Relaxed structures: Cd2Zn4Se3Te3

In Cd2Zn4Se3Te3, every Cd atom was replaced by Mg or Hg. Each began in the structure of Cd2Zn4Se3Te3, and the atoms and the lattice relaxed within its symmetry.

Cd2Zn4Se3Te3 (P3m1), relaxed in r2SCAN (our DFT code):
{"group": "P3m1", "cell": {"a": 4.267, "c": 21.039}, "sites": [["Cd", "1a", 0, 0, 0.2417], ["Cd", "1a", 0, 0, 0.7541], ["Se", "1a", 0, 0, 0.628], ["Se", "1b", "1/3", "2/3", 0.799], ["Se", "1c", "2/3", "1/3", 0.9482], ["Te", "1a", 0, 0, 0.1086], ["Te", "1b", "1/3", "2/3", 0.3009], ["Te", "1c", "2/3", "1/3", 0.469], ["Zn", "1b", "1/3", "2/3", 0.4258], ["Zn", "1b", "1/3", "2/3", 0.9153], ["Zn", "1c", "2/3", "1/3", 0.0647], ["Zn", "1c", "2/3", "1/3", 0.5946]]}

Cd2Zn4Se3Te3 (P3m1), relaxed in r2SCAN+rVV10 (our DFT code):
{"group": "P3m1", "cell": {"a": 4.242, "c": 20.941}, "sites": [["Cd", "1a", 0, 0, 0.2415], ["Cd", "1a", 0, 0, 0.7539], ["Se", "1a", 0, 0, 0.6279], ["Se", "1b", "1/3", "2/3", 0.7991], ["Se", "1c", "2/3", "1/3", 0.948], ["Te", "1a", 0, 0, 0.1086], ["Te", "1b", "1/3", "2/3", 0.3011], ["Te", "1c", "2/3", "1/3", 0.4692], ["Zn", "1b", "1/3", "2/3", 0.4259], ["Zn", "1b", "1/3", "2/3", 0.9155], ["Zn", "1c", "2/3", "1/3", 0.0646], ["Zn", "1c", "2/3", "1/3", 0.5948]]}

Cd2Zn4Se3Te3 (P3m1), relaxed in OFR2 (VASP):
{"group": "P3m1", "cell": {"a": 4.229, "c": 20.87}, "sites": [["Cd", "1a", 0, 0, 0.2416], ["Cd", "1a", 0, 0, 0.7537], ["Se", "1a", 0, 0, 0.6274], ["Se", "1b", "1/3", "2/3", 0.7991], ["Se", "1c", "2/3", "1/3", 0.9483], ["Te", "1a", 0, 0, 0.1087], ["Te", "1b", "1/3", "2/3", 0.3011], ["Te", "1c", "2/3", "1/3", 0.469], ["Zn", "1b", "1/3", "2/3", 0.4259], ["Zn", "1b", "1/3", "2/3", 0.9157], ["Zn", "1c", "2/3", "1/3", 0.065], ["Zn", "1c", "2/3", "1/3", 0.5944]]}

Mg2Zn4Se3Te3 (P3m1), relaxed in r2SCAN (our DFT code):
{"group": "P3m1", "cell": {"a": 4.235, "c": 20.849}, "sites": [["Mg", "1a", 0, 0, 0.2438], ["Mg", "1a", 0, 0, 0.7553], ["Se", "1a", 0, 0, 0.6315], ["Se", "1b", "1/3", "2/3", 0.7945], ["Se", "1c", "2/3", "1/3", 0.9466], ["Te", "1a", 0, 0, 0.1098], ["Te", "1b", "1/3", "2/3", 0.2994], ["Te", "1c", "2/3", "1/3", 0.4701], ["Zn", "1b", "1/3", "2/3", 0.4257], ["Zn", "1b", "1/3", "2/3", 0.9125], ["Zn", "1c", "2/3", "1/3", 0.0641], ["Zn", "1c", "2/3", "1/3", 0.5967]]}

Mg2Zn4Se3Te3 (P3m1), relaxed in PBEsol (our DFT code):
{"group": "P3m1", "cell": {"a": 4.207, "c": 20.763}, "sites": [["Mg", "1a", 0, 0, 0.2435], ["Mg", "1a", 0, 0, 0.755], ["Se", "1a", 0, 0, 0.6308], ["Se", "1b", "1/3", "2/3", 0.795], ["Se", "1c", "2/3", "1/3", 0.9466], ["Te", "1a", 0, 0, 0.1093], ["Te", "1b", "1/3", "2/3", 0.3003], ["Te", "1c", "2/3", "1/3", 0.4702], ["Zn", "1b", "1/3", "2/3", 0.4261], ["Zn", "1b", "1/3", "2/3", 0.9128], ["Zn", "1c", "2/3", "1/3", 0.0639], ["Zn", "1c", "2/3", "1/3", 0.5966]]}

Mg2Zn4Se3Te3 (P3m1), relaxed in r2SCAN+rVV10 (our DFT code):
{"group": "P3m1", "cell": {"a": 4.215, "c": 20.765}, "sites": [["Mg", "1a", 0, 0, 0.2436], ["Mg", "1a", 0, 0, 0.7552], ["Se", "1a", 0, 0, 0.6314], ["Se", "1b", "1/3", "2/3", 0.7946], ["Se", "1c", "2/3", "1/3", 0.9465], ["Te", "1a", 0, 0, 0.1096], ["Te", "1b", "1/3", "2/3", 0.2996], ["Te", "1c", "2/3", "1/3", 0.4703], ["Zn", "1b", "1/3", "2/3", 0.4258], ["Zn", "1b", "1/3", "2/3", 0.9126], ["Zn", "1c", "2/3", "1/3", 0.0639], ["Zn", "1c", "2/3", "1/3", 0.5968]]}

Mg2Zn4Se3Te3 (P3m1), relaxed in OFR2 (VASP):
{"group": "P3m1", "cell": {"a": 4.196, "c": 20.691}, "sites": [["Mg", "1a", 0, 0, 0.2438], ["Mg", "1a", 0, 0, 0.7549], ["Se", "1a", 0, 0, 0.6312], ["Se", "1b", "1/3", "2/3", 0.7943], ["Se", "1c", "2/3", "1/3", 0.9466], ["Te", "1a", 0, 0, 0.11], ["Te", "1b", "1/3", "2/3", 0.2998], ["Te", "1c", "2/3", "1/3", 0.4702], ["Zn", "1b", "1/3", "2/3", 0.4258], ["Zn", "1b", "1/3", "2/3", 0.9124], ["Zn", "1c", "2/3", "1/3", 0.0643], ["Zn", "1c", "2/3", "1/3", 0.5965]]}

Hg2Zn4Se3Te3 (P3m1), relaxed in r2SCAN (our DFT code):
{"group": "P3m1", "cell": {"a": 4.273, "c": 21.085}, "sites": [["Hg", "1a", 0, 0, 0.24], ["Hg", "1a", 0, 0, 0.7536], ["Se", "1a", 0, 0, 0.6271], ["Se", "1b", "1/3", "2/3", 0.8004], ["Se", "1c", "2/3", "1/3", 0.9488], ["Te", "1a", 0, 0, 0.1084], ["Te", "1b", "1/3", "2/3", 0.301], ["Te", "1c", "2/3", "1/3", 0.4689], ["Zn", "1b", "1/3", "2/3", 0.4259], ["Zn", "1b", "1/3", "2/3", 0.9161], ["Zn", "1c", "2/3", "1/3", 0.0649], ["Zn", "1c", "2/3", "1/3", 0.5948]]}

Hg2Zn4Se3Te3 (P3m1), relaxed in PBEsol (our DFT code):
{"group": "P3m1", "cell": {"a": 4.243, "c": 20.909}, "sites": [["Hg", "1a", 0, 0, 0.2402], ["Hg", "1a", 0, 0, 0.7536], ["Se", "1a", 0, 0, 0.627], ["Se", "1b", "1/3", "2/3", 0.8], ["Se", "1c", "2/3", "1/3", 0.9486], ["Te", "1a", 0, 0, 0.1087], ["Te", "1b", "1/3", "2/3", 0.3008], ["Te", "1c", "2/3", "1/3", 0.4688], ["Zn", "1b", "1/3", "2/3", 0.4258], ["Zn", "1b", "1/3", "2/3", 0.9163], ["Zn", "1c", "2/3", "1/3", 0.0651], ["Zn", "1c", "2/3", "1/3", 0.595]]}

Hg2Zn4Se3Te3 (P3m1), relaxed in r2SCAN+rVV10 (our DFT code):
{"group": "P3m1", "cell": {"a": 4.247, "c": 20.98}, "sites": [["Hg", "1a", 0, 0, 0.2398], ["Hg", "1a", 0, 0, 0.7534], ["Se", "1a", 0, 0, 0.6271], ["Se", "1b", "1/3", "2/3", 0.8004], ["Se", "1c", "2/3", "1/3", 0.9486], ["Te", "1a", 0, 0, 0.1084], ["Te", "1b", "1/3", "2/3", 0.3012], ["Te", "1c", "2/3", "1/3", 0.4691], ["Zn", "1b", "1/3", "2/3", 0.4259], ["Zn", "1b", "1/3", "2/3", 0.9162], ["Zn", "1c", "2/3", "1/3", 0.0648], ["Zn", "1c", "2/3", "1/3", 0.5951]]}

Hg2Zn4Se3Te3 (P3m1), relaxed in OFR2 (VASP):
{"group": "P3m1", "cell": {"a": 4.241, "c": 20.967}, "sites": [["Hg", "1a", 0, 0, 0.2398], ["Hg", "1a", 0, 0, 0.7533], ["Se", "1a", 0, 0, 0.6268], ["Se", "1b", "1/3", "2/3", 0.8007], ["Se", "1c", "2/3", "1/3", 0.9488], ["Te", "1a", 0, 0, 0.1084], ["Te", "1b", "1/3", "2/3", 0.3013], ["Te", "1c", "2/3", "1/3", 0.469], ["Zn", "1b", "1/3", "2/3", 0.4257], ["Zn", "1b", "1/3", "2/3", 0.9164], ["Zn", "1c", "2/3", "1/3", 0.0649], ["Zn", "1c", "2/3", "1/3", 0.5949]]}

Mg2Zn4Se3Te3 (P3m1), held on the lattice of Cd2Zn4Se3Te3, relaxed in r2SCAN (our DFT code):
{"group": "P3m1", "cell": {"a": 4.266, "c": 21.039}, "sites": [["Mg", "1a", 0, 0, 0.244], ["Mg", "1a", 0, 0, 0.7553], ["Se", "1a", 0, 0, 0.6316], ["Se", "1b", "1/3", "2/3", 0.7947], ["Se", "1c", "2/3", "1/3", 0.9469], ["Te", "1a", 0, 0, 0.1098], ["Te", "1b", "1/3", "2/3", 0.2993], ["Te", "1c", "2/3", "1/3", 0.4699], ["Zn", "1b", "1/3", "2/3", 0.4256], ["Zn", "1b", "1/3", "2/3", 0.9124], ["Zn", "1c", "2/3", "1/3", 0.0642], ["Zn", "1c", "2/3", "1/3", 0.5963]]}

Mg2Zn4Se3Te3 (P3m1), held on the lattice of Cd2Zn4Se3Te3, relaxed in PBEsol (our DFT code):
{"group": "P3m1", "cell": {"a": 4.234, "c": 20.867}, "sites": [["Mg", "1a", 0, 0, 0.2437], ["Mg", "1a", 0, 0, 0.755], ["Se", "1a", 0, 0, 0.6307], ["Se", "1b", "1/3", "2/3", 0.7951], ["Se", "1c", "2/3", "1/3", 0.9468], ["Te", "1a", 0, 0, 0.1093], ["Te", "1b", "1/3", "2/3", 0.3002], ["Te", "1c", "2/3", "1/3", 0.47], ["Zn", "1b", "1/3", "2/3", 0.4261], ["Zn", "1b", "1/3", "2/3", 0.9127], ["Zn", "1c", "2/3", "1/3", 0.064], ["Zn", "1c", "2/3", "1/3", 0.5963]]}

Mg2Zn4Se3Te3 (P3m1), held on the lattice of Cd2Zn4Se3Te3, relaxed in r2SCAN+rVV10 (our DFT code):
{"group": "P3m1", "cell": {"a": 4.242, "c": 20.942}, "sites": [["Mg", "1a", 0, 0, 0.2438], ["Mg", "1a", 0, 0, 0.7552], ["Se", "1a", 0, 0, 0.6314], ["Se", "1b", "1/3", "2/3", 0.7948], ["Se", "1c", "2/3", "1/3", 0.9468], ["Te", "1a", 0, 0, 0.1096], ["Te", "1b", "1/3", "2/3", 0.2996], ["Te", "1c", "2/3", "1/3", 0.4701], ["Zn", "1b", "1/3", "2/3", 0.4257], ["Zn", "1b", "1/3", "2/3", 0.9125], ["Zn", "1c", "2/3", "1/3", 0.064], ["Zn", "1c", "2/3", "1/3", 0.5964]]}

Mg2Zn4Se3Te3 (P3m1), held on the lattice of Cd2Zn4Se3Te3, relaxed in OFR2 (VASP):
{"group": "P3m1", "cell": {"a": 4.229, "c": 20.87}, "sites": [["Mg", "1a", 0, 0, 0.2439], ["Mg", "1a", 0, 0, 0.755], ["Se", "1a", 0, 0, 0.6313], ["Se", "1b", "1/3", "2/3", 0.7945], ["Se", "1c", "2/3", "1/3", 0.9468], ["Te", "1a", 0, 0, 0.1098], ["Te", "1b", "1/3", "2/3", 0.2997], ["Te", "1c", "2/3", "1/3", 0.47], ["Zn", "1b", "1/3", "2/3", 0.4258], ["Zn", "1b", "1/3", "2/3", 0.9125], ["Zn", "1c", "2/3", "1/3", 0.0643], ["Zn", "1c", "2/3", "1/3", 0.5963]]}
